Relaxed structures: Pt3Ag

In Pt3Ag, one Ag atom in 8 was replaced by Si, Sc or Re. All runs used one cell of 32 atoms, in which the atoms and the lattice relaxed.

Si substituting for Ag in Pt3Ag (Pm-3m), 1 in 8, relaxed in r2SCAN (our DFT code):
{"group": "Pm-3m", "cell": {"a": 7.912}, "sites": [["Ag", "1b", 0.5, 0.5, 0.5], ["Ag", "3c", 0, 0.5, 0.5], ["Ag", "3d", 0, 0, 0.5], ["Pt", "12i", 0, 0.2449, 0.2449], ["Pt", "12j", 0.2494, 0.2494, 0.5], ["Si", "1a", 0, 0, 0]]}

Si substituting for Ag in Pt3Ag (Pm-3m), 1 in 8, relaxed in PBEsol (our DFT code):
{"group": "Pm-3m", "cell": {"a": 7.859}, "sites": [["Ag", "1b", 0.5, 0.5, 0.5], ["Ag", "3c", 0, 0.5, 0.5], ["Ag", "3d", 0, 0, 0.5], ["Pt", "12i", 0, 0.2454, 0.2454], ["Pt", "12j", 0.2494, 0.2494, 0.5], ["Si", "1a", 0, 0, 0]]}

Si substituting for Ag in Pt3Ag (Pm-3m), 1 in 8, relaxed in OFR2 (VASP):
{"group": "Pm-3m", "cell": {"a": 7.875}, "sites": [["Ag", "1b", 0.5, 0.5, 0.5], ["Ag", "3c", 0, 0.5, 0.5], ["Ag", "3d", 0, 0, 0.5], ["Pt", "12i", 0, 0.2454, 0.2454], ["Pt", "12j", 0.2494, 0.2494, 0.5], ["Si", "1a", 0, 0, 0]]}

Si substituting for Ag in Pt3Ag (Pm-3m), 1 in 8, relaxed in r2SCAN+SOC (our DFT code):
{"group": "Pm-3m", "cell": {"a": 7.91}, "sites": [["Ag", "1b", 0.5, 0.5, 0.5], ["Ag", "3c", 0, 0.5, 0.5], ["Ag", "3d", 0, 0, 0.5], ["Pt", "12i", 0, 0.2449, 0.2449], ["Pt", "12j", 0.2492, 0.2492, 0.5], ["Si", "1a", 0, 0, 0]]}

Si substituting for Ag in Pt3Ag (Pm-3m), 1 in 8, relaxed in HSE06 (our DFT code):
{"group": "Pm-3m", "cell": {"a": 7.896}, "sites": [["Ag", "1b", 0.5, 0.5, 0.5], ["Ag", "3c", 0, 0.5, 0.5], ["Ag", "3d", 0, 0, 0.5], ["Pt", "12i", 0, 0.2444, 0.2444], ["Pt", "12j", 0.2493, 0.2493, 0.5], ["Si", "1a", 0, 0, 0]]}

Sc substituting for Ag in Pt3Ag (Pm-3m), 1 in 8, relaxed in r2SCAN (our DFT code):
{"group": "Pm-3m", "cell": {"a": 7.941}, "sites": [["Ag", "1b", 0.5, 0.5, 0.5], ["Ag", "3c", 0, 0.5, 0.5], ["Ag", "3d", 0, 0, 0.5], ["Pt", "12i", 0, 0.2487, 0.2487], ["Pt", "12j", 0.2498, 0.2498, 0.5], ["Sc", "1a", 0, 0, 0]]}

Sc substituting for Ag in Pt3Ag (Pm-3m), 1 in 8, relaxed in PBEsol (our DFT code):
{"group": "Pm-3m", "cell": {"a": 7.884}, "sites": [["Ag", "1b", 0.5, 0.5, 0.5], ["Ag", "3c", 0, 0.5, 0.5], ["Ag", "3d", 0, 0, 0.5], ["Pt", "12i", 0, 0.2488, 0.2488], ["Pt", "12j", 0.2498, 0.2498, 0.5], ["Sc", "1a", 0, 0, 0]]}

Sc substituting for Ag in Pt3Ag (Pm-3m), 1 in 8, relaxed in OFR2 (VASP):
{"group": "Pm-3m", "cell": {"a": 7.902}, "sites": [["Ag", "1b", 0.5, 0.5, 0.5], ["Ag", "3c", 0, 0.5, 0.5], ["Ag", "3d", 0, 0, 0.5], ["Pt", "12i", 0, 0.2489, 0.2489], ["Pt", "12j", 0.2499, 0.2499, 0.5], ["Sc", "1a", 0, 0, 0]]}

Sc substituting for Ag in Pt3Ag (Pm-3m), 1 in 8, relaxed in r2SCAN+SOC (our DFT code):
{"group": "Pm-3m", "cell": {"a": 7.937}, "sites": [["Ag", "1b", 0.5, 0.5, 0.5], ["Ag", "3c", 0, 0.5, 0.5], ["Ag", "3d", 0, 0, 0.5], ["Pt", "12i", 0, 0.2488, 0.2488], ["Pt", "12j", 0.2498, 0.2498, 0.5], ["Sc", "1a", 0, 0, 0]]}

Sc substituting for Ag in Pt3Ag (Pm-3m), 1 in 8, relaxed in HSE06 (our DFT code):
{"group": "Pm-3m", "cell": {"a": 7.927}, "sites": [["Ag", "1b", 0.5, 0.5, 0.5], ["Ag", "3c", 0, 0.5, 0.5], ["Ag", "3d", 0, 0, 0.5], ["Pt", "12i", 0, 0.2485, 0.2485], ["Pt", "12j", 0.2498, 0.2498, 0.5], ["Sc", "1a", 0, 0, 0]]}

Re substituting for Ag in Pt3Ag (Pm-3m), 1 in 8, relaxed in r2SCAN (our DFT code):
{"group": "Pm-3m", "cell": {"a": 7.92}, "sites": [["Ag", "1b", 0.5, 0.5, 0.5], ["Ag", "3c", 0, 0.5, 0.5], ["Ag", "3d", 0, 0, 0.5], ["Pt", "12i", 0, 0.2454, 0.2454], ["Pt", "12j", 0.2498, 0.2498, 0.5], ["Re", "1a", 0, 0, 0]]}

Re substituting for Ag in Pt3Ag (Pm-3m), 1 in 8, relaxed in PBEsol (our DFT code):
{"group": "Pm-3m", "cell": {"a": 7.867}, "sites": [["Ag", "1b", 0.5, 0.5, 0.5], ["Ag", "3c", 0, 0.5, 0.5], ["Ag", "3d", 0, 0, 0.5], ["Pt", "12i", 0, 0.2458, 0.2458], ["Pt", "12j", 0.2497, 0.2497, 0.5], ["Re", "1a", 0, 0, 0]]}

Re substituting for Ag in Pt3Ag (Pm-3m), 1 in 8, relaxed in OFR2 (VASP):
{"group": "Pm-3m", "cell": {"a": 7.882}, "sites": [["Ag", "1b", 0.5, 0.5, 0.5], ["Ag", "3c", 0, 0.5, 0.5], ["Ag", "3d", 0, 0, 0.5], ["Pt", "12i", 0, 0.2458, 0.2458], ["Pt", "12j", 0.2498, 0.2498, 0.5], ["Re", "1a", 0, 0, 0]]}

Re substituting for Ag in Pt3Ag (Pm-3m), 1 in 8, relaxed in r2SCAN+SOC (our DFT code):
{"group": "Pm-3m", "cell": {"a": 7.918}, "sites": [["Ag", "1b", 0.5, 0.5, 0.5], ["Ag", "3c", 0, 0.5, 0.5], ["Ag", "3d", 0, 0, 0.5], ["Pt", "12i", 0, 0.2454, 0.2454], ["Pt", "12j", 0.2498, 0.2498, 0.5], ["Re", "1a", 0, 0, 0]]}

Re substituting for Ag in Pt3Ag (Pm-3m), 1 in 8, relaxed in HISS (our DFT code):
{"group": "Pm-3m", "cell": {"a": 7.881}, "sites": [["Ag", "1b", 0.5, 0.5, 0.5], ["Ag", "3c", 0, 0.5, 0.5], ["Ag", "3d", 0, 0, 0.5], ["Pt", "12i", 0, 0.2447, 0.2447], ["Pt", "12j", 0.2499, 0.2499, 0.5], ["Re", "1a", 0, 0, 0]]}

Re substituting for Ag in Pt3Ag (Pm-3m), 1 in 8, relaxed in HSE06 (our DFT code):
{"group": "Pm-3m", "cell": {"a": 7.902}, "sites": [["Ag", "1b", 0.5, 0.5, 0.5], ["Ag", "3c", 0, 0.5, 0.5], ["Ag", "3d", 0, 0, 0.5], ["Pt", "12i", 0, 0.2449, 0.2449], ["Pt", "12j", 0.2497, 0.2497, 0.5], ["Re", "1a", 0, 0, 0]]}
